Relaxed structures: Cs2CuNbSe4

Films of Cs2CuNbSe4 with (100) faces were cut to different thicknesses. Each has the bulk's composition, and bare surfaces. The in-plane lattice was held at the bulk's, and all atoms relaxed.

Cs2CuNbSe4 (Fddd), relaxed in PBEsol (Quantum ESPRESSO):
{"group": "Fddd", "origin": 2, "cell": {"a": 5.719, "b": 14.441, "c": 25.136}, "sites": [["Cs", "16g", 0.125, 0.125, 0.4461], ["Cu", "8a", 0.125, 0.125, 0.125], ["Nb", "8b", 0.125, 0.125, 0.625], ["Se", "32h", 0.1232, 0.2794, 0.9296]]}

The (100) surface of Cs2CuNbSe4 (Fddd), 4.3 Å film, relaxed in PBEsol (Quantum ESPRESSO):
24
Lattice="14.479 0.0017 0 -7.1861 12.5065 0 0 0 15.8969" pbc="T T F"
Se 9.994 5.464 5.974
Se -2.701 7.045 5.974
Nb 3.646 6.254 6.224
Cs -0.7 3.984 6.418
Cs 7.993 8.524 6.418
Se 12.548 0.56 6.633
Se -5.255 11.948 6.633
Cu 7.239 0.001 7.106
Se 5.487 5.626 7.592
Se 1.806 6.882 7.592
Nb 0 0 7.948
Cs 3.744 2.151 7.948
Cu -3.593 6.253 7.948
Cs 3.549 10.357 7.948
Se 7.624 1.907 8.305
Se -0.331 10.601 8.305
Cu 3.646 6.254 8.791
Se 0.49 1.95 9.264
Se 6.802 10.558 9.264
Cs 11.389 2.613 9.479
Cs -4.097 9.895 9.479
Nb 7.239 0.001 9.673
Se 9.753 5.883 9.923
Se -2.46 6.625 9.923

The (100) surface of Cs2CuNbSe4 (Fddd), 5.7 Å film, relaxed in PBEsol (Quantum ESPRESSO):
32
Lattice="14.479 0.0017 0 -7.1861 12.5065 0 0 0 17.3287" pbc="T T F"
Nb 3.646 6.254 5.464
Se 12.606 0.561 6.635
Se -5.313 11.947 6.635
Se 5.416 5.329 6.68
Se 1.877 7.179 6.68
Cu 7.239 0.001 6.788
Cs -0.747 4.467 7.026
Cs 8.04 8.041 7.026
Se 10.242 5.226 7.251
Se -2.949 7.282 7.251
Se 7.737 1.941 7.867
Cs 3.784 2.254 7.862
Cs 3.509 10.254 7.862
Se -0.444 10.567 7.867
Nb 0 0 7.959
Cu 3.646 6.254 8.013
Cu -3.593 6.253 9.316
Nb 7.239 0.001 9.37
Se 0.497 1.94 9.462
Cs 11.024 2.255 9.466
Cs -3.731 10.253 9.466
Se 6.796 10.568 9.462
Se 3.002 5.225 10.078
Se 4.291 7.283 10.078
Cs 6.492 4.468 10.303
Cs 0.801 8.041 10.303
Cu 0 0 10.541
Se -1.823 5.329 10.649
Se 9.116 7.18 10.649
Se 5.367 0.56 10.693
Se 1.926 11.948 10.693
Nb -3.593 6.253 11.864

The (100) surface of Cs2CuNbSe4 (Fddd), 7.2 Å film, relaxed in PBEsol (Quantum ESPRESSO):
40
Lattice="14.479 0.0017 0 -7.1861 12.5065 0 0 0 18.7606" pbc="T T F"
Se 12.517 0.423 6.316
Se 10.205 5.262 6.35
Se -2.912 7.246 6.35
Se -5.225 12.086 6.316
Cs -0.958 4.241 6.437
Cs 8.25 8.268 6.437
Nb 3.646 6.254 6.625
Cu 7.239 0.001 6.799
Nb 0 0 7.589
Se 7.718 1.921 7.923
Cs 3.688 2.302 7.859
Se 5.52 5.759 7.912
Se 1.773 6.75 7.912
Cs 3.605 10.206 7.859
Se -0.425 10.587 7.923
Cu -3.593 6.253 8.428
Se 0.364 1.944 9.028
Se 6.929 10.564 9.028
Nb 7.239 0.001 9.38
Cs 11.189 2.27 9.38
Cu 3.646 6.254 9.38
Cs -3.897 10.238 9.38
Se -1.73 5.589 9.732
Se 9.023 6.919 9.732
Cu 0 0 10.332
Se 5.34 0.554 10.837
Se 3.131 4.386 10.848
Se 4.162 8.122 10.848
Se 1.953 11.954 10.837
Cs 7.04 4.228 10.902
Cs 0.253 8.28 10.902
Nb -3.593 6.253 11.172
Cu 7.239 0.001 11.961
Nb 3.646 6.254 12.135
Cs -0.412 3.291 12.323
Cs 7.705 9.218 12.323
Se 1.201 0.089 12.411
Se 10.262 4.348 12.444
Se -2.969 8.16 12.444
Se 6.092 12.42 12.411
